Relaxed structures: KLuO2

One point defect at a time was put into KLuO2: O vacancy; Lu-on-K antisite; Lu vacancy. The perfect cell has 28 atoms. Its lattice was held, and the atoms relaxed.

KLuO2 (R-3m), relaxed in r2SCAN:
{"group": "R-3m", "cell": {"a": 3.372, "c": 18.537}, "sites": [["K", "3a", 0, 0, 0], ["Lu", "3b", 0, 0, 0.5], ["O", "6c", 0, 0, 0.2281]]}

KLuO2 (R-3m), relaxed in PBEsol:
{"group": "R-3m", "cell": {"a": 3.358, "c": 18.409}, "sites": [["K", "3a", 0, 0, 0], ["Lu", "3b", 0, 0, 0.5], ["O", "6c", 0, 0, 0.2284]]}

A neutral O vacancy in KLuO2 (R-3m), 28-atom cell, relaxed in r2SCAN:
{"group": "R3", "cell": {"a": 8.92, "c": 18.537}, "sites": [["K", "3a", 0, 0, 0.2851], ["K", "9b", 0.0488, 0.2464, 0.9508], ["K", "9b", 0.141, 0.7109, 0.2866], ["Lu", "3a", 0, 0, 0.7866], ["Lu", "9b", 0.0453, 0.2369, 0.4521], ["Lu", "9b", 0.1384, 0.7153, 0.7866], ["O", "3a", 0, 0, 0.5143], ["O", "9b", 0.0462, 0.2357, 0.7252], ["O", "9b", 0.0481, 0.2355, 0.1791], ["O", "9b", 0.1426, 0.7115, 0.0579], ["O", "9b", 0.1429, 0.7157, 0.5141]]}

A neutral O vacancy in KLuO2 (R-3m), 28-atom cell, relaxed in PBEsol:
{"group": "R3", "cell": {"a": 8.884, "c": 18.409}, "sites": [["K", "3a", 0, 0, 0.715], ["K", "9b", 0.0444, 0.8078, 0.3801], ["K", "9b", 0.1366, 0.4213, 0.7157], ["Lu", "3a", 0, 0, 0.2135], ["Lu", "9b", 0.0488, 0.8046, 0.8799], ["Lu", "9b", 0.1416, 0.4299, 0.2147], ["O", "3a", 0, 0, 0.4854], ["O", "9b", 0.0448, 0.8092, 0.6091], ["O", "9b", 0.0491, 0.8095, 0.1524], ["O", "9b", 0.1439, 0.431, 0.9418], ["O", "9b", 0.1462, 0.4316, 0.4875]]}

A neutral Lu-on-K antisite in KLuO2 (R-3m), 28-atom cell, spin-polarized, relaxed in r2SCAN:
{"group": "R-3", "cell": {"a": 8.92, "c": 18.537}, "sites": [["K", "18f", 0.0445, 0.2332, 0.6667], ["Lu", "3a", 0, 0, 0], ["Lu", "3b", 0, 0, 0.5], ["Lu", "18f", 0.0476, 0.2382, 0.1656], ["O", "6c", 0, 0, 0.227], ["O", "18f", 0.0441, 0.2265, 0.8983], ["O", "18f", 0.0505, 0.2404, 0.4399]]}

A neutral Lu-on-K antisite in KLuO2 (R-3m), 28-atom cell, spin-polarized, relaxed in PBEsol (doubtful):
{"group": "R-3", "cell": {"a": 8.884, "c": 18.409}, "sites": [["K", "18f", 0.043, 0.8119, 0.667], ["Lu", "3a", 0, 0, 0], ["Lu", "3b", 0, 0, 0.5], ["Lu", "18f", 0.0485, 0.8113, 0.1638], ["O", "6c", 0, 0, 0.2256], ["O", "18f", 0.0411, 0.8217, 0.9046], ["O", "18f", 0.052, 0.8096, 0.4401]]}

A neutral Lu vacancy in KLuO2 (R-3m), 28-atom cell, spin-polarized, relaxed in r2SCAN:
{"group": "R-3", "cell": {"a": 8.92, "c": 18.537}, "sites": [["K", "3b", 0, 0, 0.5], ["K", "18f", 0.0549, 0.2296, 0.161], ["Lu", "18f", 0.0476, 0.2405, 0.6664], ["O", "6c", 0, 0, 0.2739], ["O", "18f", 0.0437, 0.2369, 0.395], ["O", "18f", 0.0569, 0.4477, 0.5994]]}

A neutral Lu vacancy in KLuO2 (R-3m), 28-atom cell, spin-polarized, relaxed in PBEsol:
{"group": "R-3", "cell": {"a": 8.884, "c": 18.409}, "sites": [["K", "3a", 0, 0, 0], ["K", "18f", 0.0543, 0.8259, 0.6607], ["Lu", "18f", 0.0488, 0.8065, 0.1665], ["O", "6c", 0, 0, 0.2254], ["O", "18f", 0.0427, 0.806, 0.8952], ["O", "18f", 0.0546, 0.6091, 0.0991]]}
